Computed properties of W2NbReS8 (P3m1)

This crystal was built from W2MoReS8 (P3m1; itself made from MoS2 by substitution) by replacing Mo by Nb.

Structure relaxed by PBE+D3(BJ) in the program GPAW.

Computing times, on virtual CPUs of a shared server
Method | k-points | One run
PBE+D3(BJ) (GPAW) | 11×11×1 | 3.1 min on 8 CPUs
One run is the wall time to compute the 12-atom cell from scratch, at fixed geometry with those k-points, plus any analysis of its bands, orbitals and charges, which differs between methods.

A machine-learned potential finds that this structure, once disturbed, distorts and gains at least 13 meV per atom. The density of states is a broadened average over interpolated bands, and can be 20% or more from the value at the Fermi level itself. The formation energy's elemental references include the S8 molecule. The spins were started parallel, and another order may lie lower.

data_W2NbReS8
_symmetry_space_group_name_H-M 'P3m1'
_symmetry_Int_Tables_number 156
_cell_length_a 3.199
_cell_length_b 3.199
_cell_length_c 23.748
_cell_angle_alpha 90
_cell_angle_beta 90
_cell_angle_gamma 120
loop_
_atom_site_label
_atom_site_fract_x
_atom_site_fract_y
_atom_site_fract_z
S1 0.3333 0.6667 0.3116
S2 0 0 0.1894
S3 0.3333 0.6667 0.4429
S4 0 0 0.0581
S5 0.3333 0.6667 0.8039
S6 0 0 0.6915
S7 0.3333 0.6667 0.9384
S8 0 0 0.5642
Nb1 0 0 0.8714
W1 0.3333 0.6667 0.1238
W2 0 0 0.3773
Re1 0.3333 0.6667 0.6273

Property | PBE+D3(BJ)
Formation energy (eV/atom) | −0.878
Spin moment per atom (μB) | 0.03
Volume per atom (Å³) | 17.54
Density of states within 0.4 eV of E_F (states/eV per atom) | 0.37

It has no band gap in PBE+D3(BJ), and the states at the Fermi level are mainly Re d and Nb d.